Relaxed structures: Sr3ZnPtO6

In Sr3ZnPtO6, one Zn atom in 4 was replaced by B, Mg or Cd. All runs used one cell of 44 atoms, in which the atoms and the lattice relaxed.

Sr3ZnPtO6 (R-3c), relaxed in r2SCAN+rVV10:
{"group": "R-3c", "cell": {"a": 9.559, "c": 11.208}, "sites": [["O", "36f", 0.0204, 0.1732, 0.3859], ["Pt", "6b", 0, 0, 0], ["Sr", "18e", 0, 0.3649, 0.25], ["Zn", "6a", 0, 0, 0.25]]}

Sr3ZnPtO6 (R-3c), relaxed in HSE06:
{"group": "R-3c", "cell": {"a": 9.599, "c": 11.21}, "sites": [["O", "36f", 0.0203, 0.1721, 0.3869], ["Pt", "6b", 0, 0, 0], ["Sr", "18e", 0, 0.3634, 0.25], ["Zn", "6a", 0, 0, 0.25]]}

B substituting for Zn in Sr3ZnPtO6 (R-3c), 1 in 4, spin-polarized, relaxed in r2SCAN:
{"group": "C2", "cell": {"a": 16.167, "b": 9.505, "c": 9.192, "beta": 121.97}, "sites": [["B", "2b", 0, 0.0854, 0.5], ["O", "4c", 0.0157, 0.6931, 0.2453], ["O", "4c", 0.0249, 0.1711, 0.6578], ["O", "4c", 0.0739, 0.4529, 0.9384], ["O", "4c", 0.0772, 0.9892, 0.5087], ["O", "4c", 0.0876, 0.0218, 0.1681], ["O", "4c", 0.1022, 0.5285, 0.6596], ["O", "4c", 0.1369, 0.7172, 0.0803], ["O", "4c", 0.1664, 0.284, 0.2847], ["O", "4c", 0.1708, 0.788, 0.7957], ["O", "4c", 0.1748, 0.2401, 0.6038], ["O", "4c", 0.2316, 0.5585, 0.5181], ["O", "4c", 0.2347, 0.0585, 0.0231], ["Pt", "4c", 0.1232, 0.6228, 0.8693], ["Pt", "4c", 0.1235, 0.1293, 0.3897], ["Sr", "2a", 0, 0.2575, 0], ["Sr", "2b", 0, 0.755, 0.5], ["Sr", "4c", 0.0706, 0.436, 0.3958], ["Sr", "4c", 0.0734, 0.9418, 0.8935], ["Sr", "4c", 0.1761, 0.8118, 0.3648], ["Sr", "4c", 0.1825, 0.3065, 0.8551], ["Sr", "4c", 0.2436, 0.4938, 0.2407], ["Zn", "2a", 0, 0.6271, 0], ["Zn", "4c", 0.249, 0.6306, 0.7428]]}

B substituting for Zn in Sr3ZnPtO6 (R-3c), 1 in 4, spin-polarized, relaxed in PBEsol:
{"group": "C2", "cell": {"a": 16.111, "b": 9.433, "c": 9.179, "beta": 122.37}, "sites": [["B", "2b", 0, 0.0855, 0.5], ["O", "4c", 0.016, 0.6937, 0.2461], ["O", "4c", 0.0249, 0.1718, 0.6586], ["O", "4c", 0.0739, 0.4525, 0.9378], ["O", "4c", 0.0773, 0.9884, 0.5086], ["O", "4c", 0.088, 0.0223, 0.1675], ["O", "4c", 0.1021, 0.5283, 0.6595], ["O", "4c", 0.1376, 0.7175, 0.0806], ["O", "4c", 0.166, 0.285, 0.2859], ["O", "4c", 0.1709, 0.7888, 0.7965], ["O", "4c", 0.1741, 0.2395, 0.6044], ["O", "4c", 0.232, 0.5582, 0.5175], ["O", "4c", 0.2342, 0.0584, 0.0222], ["Pt", "4c", 0.123, 0.1289, 0.3894], ["Pt", "4c", 0.1234, 0.623, 0.8695], ["Sr", "2a", 0, 0.259, 0], ["Sr", "2b", 0, 0.7548, 0.5], ["Sr", "4c", 0.071, 0.4365, 0.3966], ["Sr", "4c", 0.0731, 0.9421, 0.894], ["Sr", "4c", 0.1766, 0.811, 0.364], ["Sr", "4c", 0.1824, 0.3065, 0.8549], ["Sr", "4c", 0.2437, 0.4928, 0.2408], ["Zn", "2a", 0, 0.6266, 0], ["Zn", "4c", 0.2496, 0.1299, 0.2559]]}

B substituting for Zn in Sr3ZnPtO6 (R-3c), 1 in 4, spin-polarized, relaxed in r2SCAN+rVV10:
{"group": "C2", "cell": {"a": 16.09, "b": 9.469, "c": 9.162, "beta": 122.09}, "sites": [["B", "2b", 0, 0.085, 0.5], ["O", "4c", 0.0161, 0.6931, 0.2457], ["O", "4c", 0.0255, 0.1709, 0.6588], ["O", "4c", 0.0742, 0.4528, 0.9392], ["O", "4c", 0.0771, 0.9881, 0.5074], ["O", "4c", 0.0893, 0.0222, 0.1672], ["O", "4c", 0.1025, 0.528, 0.6599], ["O", "4c", 0.1373, 0.7183, 0.0808], ["O", "4c", 0.1664, 0.2849, 0.2854], ["O", "4c", 0.171, 0.7885, 0.7956], ["O", "4c", 0.174, 0.2402, 0.6035], ["O", "4c", 0.2311, 0.5587, 0.5167], ["O", "4c", 0.2338, 0.0588, 0.0216], ["Pt", "4c", 0.1233, 0.1293, 0.3891], ["Pt", "4c", 0.1235, 0.6231, 0.8698], ["Sr", "2a", 0, 0.2571, 0], ["Sr", "2b", 0, 0.7541, 0.5], ["Sr", "4c", 0.07, 0.4359, 0.3948], ["Sr", "4c", 0.0723, 0.9421, 0.8913], ["Sr", "4c", 0.1767, 0.8119, 0.3663], ["Sr", "4c", 0.1832, 0.3067, 0.8565], ["Sr", "4c", 0.2435, 0.4941, 0.241], ["Zn", "2a", 0, 0.6271, 0], ["Zn", "4c", 0.2495, 0.129, 0.2557]]}

B substituting for Zn in Sr3ZnPtO6 (R-3c), 1 in 4, spin-polarized, relaxed in HSE06:
{"group": "C2", "cell": {"a": 16.119, "b": 9.508, "c": 9.177, "beta": 121.73}, "sites": [["B", "2b", 0, 0.0859, 0.5], ["O", "4c", 0.0149, 0.6929, 0.2448], ["O", "4c", 0.0236, 0.1712, 0.6571], ["O", "4c", 0.074, 0.4535, 0.9375], ["O", "4c", 0.0778, 0.9906, 0.5104], ["O", "4c", 0.0859, 0.0213, 0.1706], ["O", "4c", 0.1017, 0.5292, 0.6597], ["O", "4c", 0.1373, 0.7161, 0.0792], ["O", "4c", 0.1649, 0.2831, 0.2833], ["O", "4c", 0.1703, 0.787, 0.7957], ["O", "4c", 0.1752, 0.241, 0.6031], ["O", "4c", 0.2327, 0.5589, 0.5188], ["O", "4c", 0.2357, 0.0583, 0.0247], ["Pt", "4c", 0.123, 0.6226, 0.8687], ["Pt", "4c", 0.1236, 0.1293, 0.3911], ["Sr", "2a", 0, 0.2581, 0], ["Sr", "2b", 0, 0.7561, 0.5], ["Sr", "4c", 0.0716, 0.4367, 0.3974], ["Sr", "4c", 0.0747, 0.9409, 0.8963], ["Sr", "4c", 0.1755, 0.8115, 0.3624], ["Sr", "4c", 0.1811, 0.306, 0.8524], ["Sr", "4c", 0.2436, 0.493, 0.2405], ["Zn", "2a", 0, 0.626, 0], ["Zn", "4c", 0.2485, 0.6319, 0.7418]]}

Mg substituting for Zn in Sr3ZnPtO6 (R-3c), 1 in 4, relaxed in r2SCAN:
{"group": "R32", "cell": {"a": 9.611, "c": 22.422}, "sites": [["Mg", "3a", 0, 0, 0], ["O", "18f", 0.02, 0.1725, 0.6822], ["O", "18f", 0.02, 0.8473, 0.432], ["O", "18f", 0.0206, 0.1729, 0.1814], ["O", "18f", 0.021, 0.8485, 0.9332], ["Pt", "6c", 0, 0, 0.1241], ["Pt", "6c", 0, 0, 0.3749], ["Sr", "9d", 0, 0.635, 0], ["Sr", "9e", 0, 0.635, 0.5], ["Sr", "18f", 0.0007, 0.3646, 0.2498], ["Zn", "3b", 0, 0, 0.5], ["Zn", "6c", 0, 0, 0.2496]]}

Mg substituting for Zn in Sr3ZnPtO6 (R-3c), 1 in 4, relaxed in PBEsol:
{"group": "R32", "cell": {"a": 9.532, "c": 22.407}, "sites": [["Mg", "3a", 0, 0, 0], ["O", "18f", 0.0196, 0.1729, 0.682], ["O", "18f", 0.0197, 0.8466, 0.4319], ["O", "18f", 0.0203, 0.1733, 0.1812], ["O", "18f", 0.0207, 0.8475, 0.9331], ["Pt", "6c", 0, 0, 0.1241], ["Pt", "6c", 0, 0, 0.3749], ["Sr", "9d", 0, 0.6357, 0], ["Sr", "9e", 0, 0.6358, 0.5], ["Sr", "18f", 0.0008, 0.3638, 0.2497], ["Zn", "3b", 0, 0, 0.5], ["Zn", "6c", 0, 0, 0.2496]]}

Mg substituting for Zn in Sr3ZnPtO6 (R-3c), 1 in 4, relaxed in r2SCAN+rVV10:
{"group": "R32", "cell": {"a": 9.569, "c": 22.35}, "sites": [["Mg", "3a", 0, 0, 0], ["O", "18f", 0.0202, 0.847, 0.4321], ["O", "18f", 0.0202, 0.173, 0.6823], ["O", "18f", 0.0209, 0.1734, 0.1815], ["O", "18f", 0.0213, 0.8482, 0.9333], ["Pt", "6c", 0, 0, 0.1241], ["Pt", "6c", 0, 0, 0.3749], ["Sr", "9d", 0, 0.6344, 0], ["Sr", "9e", 0, 0.6344, 0.5], ["Sr", "18f", 0.0007, 0.3652, 0.2498], ["Zn", "3b", 0, 0, 0.5], ["Zn", "6c", 0, 0, 0.2496]]}

Mg substituting for Zn in Sr3ZnPtO6 (R-3c), 1 in 4, relaxed in HSE06:
{"group": "R32", "cell": {"a": 9.607, "c": 22.351}, "sites": [["Mg", "3a", 0, 0, 0], ["O", "18f", 0.0201, 0.1719, 0.6818], ["O", "18f", 0.0201, 0.848, 0.4316], ["O", "18f", 0.0208, 0.1723, 0.181], ["O", "18f", 0.0211, 0.8493, 0.9328], ["Pt", "6c", 0, 0, 0.1241], ["Pt", "6c", 0, 0, 0.3749], ["Sr", "9d", 0, 0.6361, 0], ["Sr", "9e", 0, 0.6359, 0.5], ["Sr", "18f", 0.0006, 0.3637, 0.2498], ["Zn", "3b", 0, 0, 0.5], ["Zn", "6c", 0, 0, 0.2495]]}

Cd substituting for Zn in Sr3ZnPtO6 (R-3c), 1 in 4, relaxed in r2SCAN:
{"group": "R32", "cell": {"a": 9.613, "c": 22.713}, "sites": [["Cd", "3a", 0, 0, 0], ["O", "18f", 0.0199, 0.1724, 0.1832], ["O", "18f", 0.0199, 0.8416, 0.9273], ["O", "18f", 0.021, 0.1734, 0.6813], ["O", "18f", 0.0215, 0.8493, 0.432], ["Pt", "6c", 0, 0, 0.1275], ["Pt", "6c", 0, 0, 0.3754], ["Sr", "9d", 0, 0.6345, 0], ["Sr", "9e", 0, 0.6374, 0.5], ["Sr", "18f", 0.0005, 0.364, 0.2493], ["Zn", "3b", 0, 0, 0.5], ["Zn", "6c", 0, 0, 0.2513]]}

Cd substituting for Zn in Sr3ZnPtO6 (R-3c), 1 in 4, relaxed in PBEsol:
{"group": "R32", "cell": {"a": 9.53, "c": 22.7}, "sites": [["Cd", "3a", 0, 0, 0], ["O", "18f", 0.0195, 0.1729, 0.183], ["O", "18f", 0.0196, 0.8409, 0.9272], ["O", "18f", 0.0205, 0.1738, 0.6812], ["O", "18f", 0.021, 0.8484, 0.4318], ["Pt", "6c", 0, 0, 0.1275], ["Pt", "6c", 0, 0, 0.3753], ["Sr", "9d", 0, 0.6354, 0], ["Sr", "9e", 0, 0.6382, 0.5], ["Sr", "18f", 0.0005, 0.3631, 0.2493], ["Zn", "3b", 0, 0, 0.5], ["Zn", "6c", 0, 0, 0.2512]]}

Cd substituting for Zn in Sr3ZnPtO6 (R-3c), 1 in 4, relaxed in r2SCAN+rVV10:
{"group": "R32", "cell": {"a": 9.569, "c": 22.64}, "sites": [["Cd", "3a", 0, 0, 0], ["O", "18f", 0.0201, 0.173, 0.1832], ["O", "18f", 0.0202, 0.8412, 0.9274], ["O", "18f", 0.0212, 0.1739, 0.6814], ["O", "18f", 0.0217, 0.8489, 0.432], ["Pt", "6c", 0, 0, 0.1275], ["Pt", "6c", 0, 0, 0.3753], ["Sr", "9d", 0, 0.6341, 0], ["Sr", "9e", 0, 0.637, 0.5], ["Sr", "18f", 0.0005, 0.3645, 0.2493], ["Zn", "3b", 0, 0, 0.5], ["Zn", "6c", 0, 0, 0.2513]]}

Cd substituting for Zn in Sr3ZnPtO6 (R-3c), 1 in 4, relaxed in HSE06:
{"group": "R32", "cell": {"a": 9.61, "c": 22.637}, "sites": [["Cd", "3a", 0, 0, 0], ["O", "18f", 0.02, 0.8427, 0.927], ["O", "18f", 0.0201, 0.1718, 0.1829], ["O", "18f", 0.0214, 0.1729, 0.6809], ["O", "18f", 0.0219, 0.8501, 0.4316], ["Pt", "6c", 0, 0, 0.1276], ["Pt", "6c", 0, 0, 0.3754], ["Sr", "9d", 0, 0.6351, 0], ["Sr", "9e", 0, 0.6382, 0.5], ["Sr", "18f", 0.0004, 0.363, 0.2493], ["Zn", "3b", 0, 0, 0.5], ["Zn", "6c", 0, 0, 0.2514]]}
